Relaxed structures: TiTaNbIr

Biaxial strain was applied to TiTaNbIr in the (001) plane. Positive strain is tensile. The atoms and the rest of the lattice relaxed, so that the only stress is the imposed one.

TiTaNbIr (F-43m), relaxed in WC (Quantum ESPRESSO):
{"group": "F-43m", "cell": {"a": 6.34}, "sites": [["Ir", "4d", 0.25, 0.25, 0.75], ["Nb", "4c", 0.25, 0.25, 0.25], ["Ta", "4b", 0, 0, 0.5], ["Ti", "4a", 0, 0, 0]]}

TiTaNbIr (F-43m), relaxed in MS1 (VASP):
{"group": "F-43m", "cell": {"a": 6.344}, "sites": [["Ir", "4c", 0.25, 0.25, 0.25], ["Nb", "4d", 0.25, 0.25, 0.75], ["Ta", "4b", 0, 0, 0.5], ["Ti", "4a", 0, 0, 0]]}

TiTaNbIr (F-43m), relaxed in HSE06 (our DFT code):
{"group": "F-43m", "cell": {"a": 6.35}, "sites": [["Ir", "4d", 0.25, 0.25, 0.75], ["Nb", "4c", 0.25, 0.25, 0.25], ["Ta", "4b", 0, 0, 0.5], ["Ti", "4a", 0, 0, 0]]}

TiTaNbIr (F-43m), -0.5% biaxial strain in the (001) plane, relaxed in r2SCAN (our DFT code):
{"group": "I-4m2", "cell": {"a": 4.481, "c": 6.397}, "sites": [["Ir", "2c", 0, 0.5, 0.25], ["Nb", "2d", 0, 0.5, 0.75], ["Ta", "2b", 0, 0, 0.5], ["Ti", "2a", 0, 0, 0]]}

TiTaNbIr (F-43m), -0.5% biaxial strain in the (001) plane, relaxed in PBEsol (our DFT code):
{"group": "I-4m2", "cell": {"a": 4.451, "c": 6.353}, "sites": [["Ir", "2c", 0, 0.5, 0.25], ["Nb", "2d", 0, 0.5, 0.75], ["Ta", "2b", 0, 0, 0.5], ["Ti", "2a", 0, 0, 0]]}

TiTaNbIr (F-43m), -0.5% biaxial strain in the (001) plane, relaxed in WC (Quantum ESPRESSO):
{"group": "I-4m2", "cell": {"a": 4.461, "c": 6.368}, "sites": [["Ir", "2c", 0, 0.5, 0.25], ["Nb", "2d", 0, 0.5, 0.75], ["Ta", "2b", 0, 0, 0.5], ["Ti", "2a", 0, 0, 0]]}

TiTaNbIr (F-43m), -0.5% biaxial strain in the (001) plane, relaxed in MS1 (VASP):
{"group": "I-4m2", "cell": {"a": 4.463, "c": 6.372}, "sites": [["Ir", "2c", 0, 0.5, 0.25], ["Nb", "2d", 0, 0.5, 0.75], ["Ta", "2b", 0, 0, 0.5], ["Ti", "2a", 0, 0, 0]]}

TiTaNbIr (F-43m), -0.5% biaxial strain in the (001) plane, relaxed in r2SCAN+SOC (our DFT code):
{"group": "I-4m2", "cell": {"a": 4.481, "c": 6.398}, "sites": [["Ir", "2c", 0, 0.5, 0.25], ["Nb", "2d", 0, 0.5, 0.75], ["Ta", "2b", 0, 0, 0.5], ["Ti", "2a", 0, 0, 0]]}

TiTaNbIr (F-43m), -0.5% biaxial strain in the (001) plane, relaxed in HSE06 (our DFT code):
{"group": "I-4m2", "cell": {"a": 4.468, "c": 6.375}, "sites": [["Ir", "2c", 0, 0.5, 0.25], ["Nb", "2d", 0, 0.5, 0.75], ["Ta", "2b", 0, 0, 0.5], ["Ti", "2a", 0, 0, 0]]}

TiTaNbIr (F-43m), -1% biaxial strain in the (001) plane, relaxed in r2SCAN (our DFT code):
{"group": "I-4m2", "cell": {"a": 4.458, "c": 6.427}, "sites": [["Ir", "2c", 0, 0.5, 0.25], ["Nb", "2d", 0, 0.5, 0.75], ["Ta", "2b", 0, 0, 0.5], ["Ti", "2a", 0, 0, 0]]}

TiTaNbIr (F-43m), -1% biaxial strain in the (001) plane, relaxed in PBEsol (our DFT code):
{"group": "I-4m2", "cell": {"a": 4.429, "c": 6.382}, "sites": [["Ir", "2c", 0, 0.5, 0.25], ["Nb", "2d", 0, 0.5, 0.75], ["Ta", "2b", 0, 0, 0.5], ["Ti", "2a", 0, 0, 0]]}

TiTaNbIr (F-43m), -1% biaxial strain in the (001) plane, relaxed in WC (Quantum ESPRESSO):
{"group": "I-4m2", "cell": {"a": 4.438, "c": 6.397}, "sites": [["Ir", "2c", 0, 0.5, 0.25], ["Nb", "2d", 0, 0.5, 0.75], ["Ta", "2b", 0, 0, 0.5], ["Ti", "2a", 0, 0, 0]]}

TiTaNbIr (F-43m), -1% biaxial strain in the (001) plane, relaxed in MS1 (VASP):
{"group": "I-4m2", "cell": {"a": 4.441, "c": 6.402}, "sites": [["Ir", "2c", 0, 0.5, 0.25], ["Nb", "2d", 0, 0.5, 0.75], ["Ta", "2b", 0, 0, 0.5], ["Ti", "2a", 0, 0, 0]]}

TiTaNbIr (F-43m), -1% biaxial strain in the (001) plane, relaxed in r2SCAN+SOC (our DFT code):
{"group": "I-4m2", "cell": {"a": 4.459, "c": 6.428}, "sites": [["Ir", "2c", 0, 0.5, 0.25], ["Nb", "2d", 0, 0.5, 0.75], ["Ta", "2b", 0, 0, 0.5], ["Ti", "2a", 0, 0, 0]]}

TiTaNbIr (F-43m), -1% biaxial strain in the (001) plane, relaxed in HSE06 (our DFT code):
{"group": "I-4m2", "cell": {"a": 4.445, "c": 6.404}, "sites": [["Ir", "2c", 0, 0.5, 0.25], ["Nb", "2d", 0, 0.5, 0.75], ["Ta", "2b", 0, 0, 0.5], ["Ti", "2a", 0, 0, 0]]}

TiTaNbIr (F-43m), -1.5% biaxial strain in the (001) plane, relaxed in r2SCAN (our DFT code):
{"group": "I-4m2", "cell": {"a": 4.436, "c": 6.459}, "sites": [["Ir", "2c", 0, 0.5, 0.25], ["Nb", "2d", 0, 0.5, 0.75], ["Ta", "2b", 0, 0, 0.5], ["Ti", "2a", 0, 0, 0]]}

TiTaNbIr (F-43m), -1.5% biaxial strain in the (001) plane, relaxed in PBEsol (our DFT code):
{"group": "I-4m2", "cell": {"a": 4.406, "c": 6.412}, "sites": [["Ir", "2c", 0, 0.5, 0.25], ["Nb", "2d", 0, 0.5, 0.75], ["Ta", "2b", 0, 0, 0.5], ["Ti", "2a", 0, 0, 0]]}

TiTaNbIr (F-43m), -1.5% biaxial strain in the (001) plane, relaxed in WC (Quantum ESPRESSO):
{"group": "I-4m2", "cell": {"a": 4.416, "c": 6.427}, "sites": [["Ir", "2c", 0, 0.5, 0.25], ["Nb", "2d", 0, 0.5, 0.75], ["Ta", "2b", 0, 0, 0.5], ["Ti", "2a", 0, 0, 0]]}

TiTaNbIr (F-43m), -1.5% biaxial strain in the (001) plane, relaxed in MS1 (VASP):
{"group": "I-4m2", "cell": {"a": 4.418, "c": 6.433}, "sites": [["Ir", "2c", 0, 0.5, 0.25], ["Nb", "2d", 0, 0.5, 0.75], ["Ta", "2b", 0, 0, 0.5], ["Ti", "2a", 0, 0, 0]]}

TiTaNbIr (F-43m), -1.5% biaxial strain in the (001) plane, relaxed in r2SCAN+SOC (our DFT code):
{"group": "I-4m2", "cell": {"a": 4.436, "c": 6.459}, "sites": [["Ir", "2c", 0, 0.5, 0.25], ["Nb", "2d", 0, 0.5, 0.75], ["Ta", "2b", 0, 0, 0.5], ["Ti", "2a", 0, 0, 0]]}

TiTaNbIr (F-43m), -1.5% biaxial strain in the (001) plane, relaxed in HSE06 (our DFT code):
{"group": "I-4m2", "cell": {"a": 4.423, "c": 6.437}, "sites": [["Ir", "2c", 0, 0.5, 0.25], ["Nb", "2d", 0, 0.5, 0.75], ["Ta", "2b", 0, 0, 0.5], ["Ti", "2a", 0, 0, 0]]}

TiTaNbIr (F-43m), -1.5% biaxial strain in the (001) plane, other dimensions held, relaxed in r2SCAN (our DFT code):
{"group": "I-4m2", "cell": {"a": 4.436, "c": 6.368}, "sites": [["Ir", "2c", 0, 0.5, 0.25], ["Nb", "2d", 0, 0.5, 0.75], ["Ta", "2b", 0, 0, 0.5], ["Ti", "2a", 0, 0, 0]]}

TiTaNbIr (F-43m), -1.5% biaxial strain in the (001) plane, other dimensions held, relaxed in PBEsol (our DFT code):
{"group": "I-4m2", "cell": {"a": 4.406, "c": 6.326}, "sites": [["Ir", "2c", 0, 0.5, 0.25], ["Nb", "2d", 0, 0.5, 0.75], ["Ta", "2b", 0, 0, 0.5], ["Ti", "2a", 0, 0, 0]]}

TiTaNbIr (F-43m), -1.5% biaxial strain in the (001) plane, other dimensions held, relaxed in WC (Quantum ESPRESSO):
{"group": "I-4m2", "cell": {"a": 4.416, "c": 6.34}, "sites": [["Ir", "2c", 0, 0.5, 0.25], ["Nb", "2d", 0, 0.5, 0.75], ["Ta", "2b", 0, 0, 0.5], ["Ti", "2a", 0, 0, 0]]}

TiTaNbIr (F-43m), -1.5% biaxial strain in the (001) plane, other dimensions held, relaxed in MS1 (VASP):
{"group": "I-4m2", "cell": {"a": 4.418, "c": 6.344}, "sites": [["Ir", "2c", 0, 0.5, 0.25], ["Nb", "2d", 0, 0.5, 0.75], ["Ta", "2b", 0, 0, 0.5], ["Ti", "2a", 0, 0, 0]]}

TiTaNbIr (F-43m), -1.5% biaxial strain in the (001) plane, other dimensions held, relaxed in r2SCAN+SOC (our DFT code):
{"group": "I-4m2", "cell": {"a": 4.436, "c": 6.369}, "sites": [["Ir", "2c", 0, 0.5, 0.25], ["Nb", "2d", 0, 0.5, 0.75], ["Ta", "2b", 0, 0, 0.5], ["Ti", "2a", 0, 0, 0]]}

TiTaNbIr (F-43m), -1.5% biaxial strain in the (001) plane, other dimensions held, relaxed in HSE06 (our DFT code):
{"group": "I-4m2", "cell": {"a": 4.423, "c": 6.35}, "sites": [["Ir", "2c", 0, 0.5, 0.25], ["Nb", "2d", 0, 0.5, 0.75], ["Ta", "2b", 0, 0, 0.5], ["Ti", "2a", 0, 0, 0]]}
